Relaxed structures: SrCrF4

One point defect at a time was put into SrCrF4: F vacancy; Cr-on-Sr antisite; Sr interstitial. The perfect cell has 24 atoms. Its lattice was held, and the atoms relaxed.

A neutral F vacancy in SrCrF4 (I4/mcm), 24-atom cell, spin-polarized, relaxed in HSE06:
23
Lattice="-2.8594 2.8594 -5.4531 2.8594 -2.8594 -5.4531 -5.7188 -5.7188 0" pbc="T T T"
F -3.832 -4.732 -9.516
F -1.908 -1.025 -9.528
Sr -5.705 -5.726 -8.179
Sr -2.827 -2.9 -8.157
F -3.862 -1.003 -6.904
F -3.897 -6.756 -6.85
F -1.808 -4.668 -6.767
F -4.718 -3.834 -6.848
F -1.008 -1.855 -6.824
F -1.863 0.996 -6.841
Cr -5.712 -2.853 -5.461
Cr 0.016 -2.843 -5.461
Cr -2.871 -0.011 -5.496
Cr -2.811 -5.67 -5.374
F -4.732 -3.832 -4.063
F -1.025 -1.908 -4.075
F -3.872 -1.013 -4.119
F -1.885 0.975 -4.112
F -3.84 -6.699 -4.033
Sr -5.726 -5.705 -2.725
Sr -2.9 -2.827 -2.703
F -3.834 -4.718 -1.395
F -1.855 -1.008 -1.371

A neutral F vacancy in SrCrF4 (I4/mcm), 24-atom cell, spin-polarized, relaxed in PBEsol:
23
Lattice="-2.844 2.844 -5.3685 2.844 -2.844 -5.3685 -5.6881 -5.6881 0" pbc="T T T"
F -3.809 -4.708 -9.369
F -1.898 -1.008 -9.365
Sr -5.674 -5.698 -8.05
Sr -2.814 -2.882 -8.034
F -4.701 -3.807 -6.754
F -3.834 -0.99 -6.81
F -3.863 -6.707 -6.75
F -1.802 -4.646 -6.675
F -0.994 -1.859 -6.723
F -1.864 0.98 -6.745
Cr -5.68 -2.836 -5.381
Cr 0.005 -2.839 -5.368
Cr -2.858 -0.014 -5.411
Cr -2.796 -5.64 -5.287
F -4.708 -3.809 -4.001
F -1.008 -1.898 -3.996
F -3.847 -1.003 -4.047
F -1.887 0.957 -4.037
F -3.808 -6.652 -3.946
Sr -5.698 -5.674 -2.681
Sr -2.882 -2.814 -2.665
F -3.807 -4.701 -1.386
F -1.859 -0.994 -1.355

A neutral F vacancy in SrCrF4 (I4/mcm), 24-atom cell, spin-polarized, relaxed in r2SCAN:
23
Lattice="-2.8477 2.8477 -5.4208 2.8477 -2.8477 -5.4208 -5.6953 -5.6953 0" pbc="T T T"
F -3.822 -4.721 -9.458
F -1.889 -1.01 -9.467
Sr -5.683 -5.705 -8.125
Sr -2.821 -2.886 -8.12
F -3.84 -0.992 -6.877
F -3.881 -6.729 -6.789
F -4.698 -3.819 -6.811
F -1.006 -1.851 -6.787
F -1.85 0.997 -6.796
F -1.804 -4.652 -6.75
Cr -2.86 -0.012 -5.464
Cr -5.694 -2.847 -5.431
Cr 0.025 -2.823 -5.428
Cr -2.793 -5.641 -5.336
F -3.863 -1.015 -4.101
F -1.885 0.963 -4.074
F -3.821 -6.669 -3.994
F -4.721 -3.822 -4.037
F -1.01 -1.889 -4.046
Sr -5.705 -5.683 -2.705
Sr -2.886 -2.821 -2.699
F -3.819 -4.698 -1.39
F -1.851 -1.006 -1.367

A neutral Cr-on-Sr antisite in SrCrF4 (I4/mcm), 24-atom cell, spin-polarized, relaxed in HSE06:
24
Lattice="-2.8594 2.8594 -5.4531 2.8594 -2.8594 -5.4531 -5.7188 -5.7188 0" pbc="T T T"
F -3.908 -4.761 -9.527
F -1.586 -0.701 -9.38
Sr -2.829 -2.899 -8.164
Cr -0.301 0.291 -8.164
F -1.959 0.935 -6.961
F -1.933 -4.786 -6.859
F -5.027 -4.142 -6.948
F -0.967 -1.821 -6.802
F -3.89 -1.117 -6.777
F -3.909 -6.823 -6.623
Cr -5.884 -3 -5.462
Cr -2.841 -0.033 -5.483
Cr -2.836 -5.746 -5.393
Cr 0.131 -2.704 -5.413
F -1.765 1.041 -4.252
F -1.752 -4.697 -4.099
F -4.689 -3.866 -4.145
F -0.972 -1.816 -4.044
F -3.801 -0.936 -4.017
F -3.804 -6.629 -3.915
Sr -2.849 -2.879 -2.711
Sr -0.107 0.097 -2.711
F -3.912 -4.756 -1.379
F -1.862 -1.039 -1.278

A neutral Cr-on-Sr antisite in SrCrF4 (I4/mcm), 24-atom cell, spin-polarized, relaxed in PBEsol:
24
Lattice="-2.844 2.844 -5.3685 2.844 -2.844 -5.3685 -5.6881 -5.6881 0" pbc="T T T"
F -3.856 -4.741 -9.394
F -1.597 -0.712 -9.224
Sr -2.815 -2.883 -8.038
Cr -0.291 0.282 -8.038
F -4.985 -4.101 -6.852
F -1.924 -4.774 -6.763
F -1.937 0.928 -6.846
F -0.957 -1.842 -6.681
F -3.855 -1.086 -6.686
F -3.903 -6.748 -6.55
Cr -5.842 -2.985 -5.393
Cr -2.829 -0.021 -5.391
Cr -2.832 -5.712 -5.316
Cr 0.132 -2.699 -5.314
F -1.793 1.05 -4.157
F -4.683 -3.845 -4.074
F -1.768 -4.686 -4.021
F -0.953 -1.817 -3.958
F -3.781 -6.604 -3.862
F -3.767 -0.93 -3.944
Sr -2.833 -2.864 -2.669
Sr -0.11 0.1 -2.669
F -3.88 -4.745 -1.38
F -1.852 -1.015 -1.265

A neutral Cr-on-Sr antisite in SrCrF4 (I4/mcm), 24-atom cell, spin-polarized, relaxed in r2SCAN:
24
Lattice="-2.8477 2.8477 -5.4208 2.8477 -2.8477 -5.4208 -5.6953 -5.6953 0" pbc="T T T"
F -3.897 -4.765 -9.462
F -1.598 -0.724 -9.311
Sr -2.824 -2.88 -8.116
Cr -0.26 0.251 -8.116
F -4.981 -4.106 -6.921
F -1.918 0.935 -6.909
F -1.924 -4.768 -6.82
F -0.939 -1.808 -6.77
F -3.864 -1.087 -6.746
F -3.927 -6.758 -6.622
Cr -2.844 -5.722 -5.368
Cr -5.858 -2.995 -5.436
Cr 0.138 -2.694 -5.375
Cr -2.83 -0.013 -5.443
F -1.795 1.07 -4.19
F -1.77 -4.688 -4.066
F -4.675 -3.867 -4.121
F -0.97 -1.806 -4.018
F -3.784 -0.933 -3.992
F -3.792 -6.634 -3.902
Sr -2.84 -2.865 -2.695
Sr -0.1 0.091 -2.695
F -3.898 -4.735 -1.372
F -1.838 -1.03 -1.269

A neutral Sr interstitial in SrCrF4 (I4/mcm), 24-atom cell, spin-polarized, relaxed in HSE06:
25
Lattice="-2.8594 2.8594 -5.4531 2.8594 -2.8594 -5.4531 -5.7188 -5.7188 0" pbc="T T T"
F -1.868 -0.995 -9.557
F -4.289 -4.43 -9.535
Sr -3.009 -2.851 -8.399
Sr -0.11 -0.009 -8.138
F -4.537 -4.197 -6.85
F -1.062 -1.95 -6.882
F -1.994 -4.647 -6.822
F -4.376 -1.528 -6.825
F -1.833 1.191 -6.774
F -4.137 -6.893 -6.69
Cr -2.981 -5.822 -5.472
Sr -6.029 -3.008 -5.508
Cr -2.867 -2.791 -5.466
Cr 0.107 -2.746 -5.467
Cr -3.044 0.152 -5.453
F -1.972 -4.607 -4.213
F -4.038 -6.759 -4.066
F -4.039 -1.096 -4.132
F -4.53 -3.951 -3.995
F -1.03 -1.923 -4.048
F -1.674 1.326 -4.026
Sr -0.11 0.032 -2.778
Sr -2.976 -2.838 -2.505
F -4.376 -4.41 -1.372
F -1.851 -1.016 -1.353

A neutral Sr interstitial in SrCrF4 (I4/mcm), 24-atom cell, spin-polarized, relaxed in PBEsol:
25
Lattice="-2.844 2.844 -5.3685 2.844 -2.844 -5.3685 -5.6881 -5.6881 0" pbc="T T T"
F -4.241 -4.431 -9.392
F -1.883 -0.971 -9.409
Sr -2.978 -2.844 -8.279
Sr -0.107 -0.017 -8.038
F -4.513 -4.192 -6.767
F -1.047 -1.926 -6.801
F -1.98 -4.627 -6.724
F -4.355 -1.584 -6.665
F -1.854 1.152 -6.706
F -4.098 -6.841 -6.605
Sr -6.031 -3.039 -5.454
Cr -2.959 -5.785 -5.393
Cr -2.919 -2.803 -5.361
Cr 0.062 -2.735 -5.386
Cr -3.021 0.145 -5.394
F -1.987 -4.578 -4.127
F -3.988 -6.693 -3.986
F -1.024 -1.904 -3.965
F -3.927 -1.025 -4.013
F -1.697 1.274 -3.99
F -4.52 -3.857 -3.905
Sr -0.105 0.049 -2.747
Sr -2.921 -2.816 -2.425
F -4.345 -4.386 -1.36
F -1.821 -0.979 -1.32

A neutral Sr interstitial in SrCrF4 (I4/mcm), 24-atom cell, spin-polarized, relaxed in r2SCAN:
25
Lattice="-2.8477 2.8477 -5.4208 2.8477 -2.8477 -5.4208 -5.6953 -5.6953 0" pbc="T T T"
F -4.295 -4.405 -9.476
F -1.836 -1.011 -9.514
Sr -3.003 -2.834 -8.347
Sr -0.117 -0.006 -8.084
F -1.029 -1.968 -6.869
F -1.987 -4.613 -6.783
F -4.508 -4.183 -6.809
F -4.368 -1.531 -6.766
F -4.124 -6.867 -6.66
F -1.833 1.194 -6.734
Sr -5.999 -2.986 -5.47
Cr -2.974 -5.793 -5.442
Cr -2.825 -2.763 -5.438
Cr 0.124 -2.736 -5.434
Cr -3.06 0.169 -5.428
F -1.977 -4.573 -4.181
F -4.031 -6.745 -4.051
F -4.036 -1.098 -4.113
F -4.517 -3.944 -3.956
F -1.01 -1.933 -4.005
F -1.695 1.306 -4.018
Sr -0.109 0.037 -2.769
Sr -2.96 -2.817 -2.491
F -4.37 -4.372 -1.354
F -1.805 -1.024 -1.326
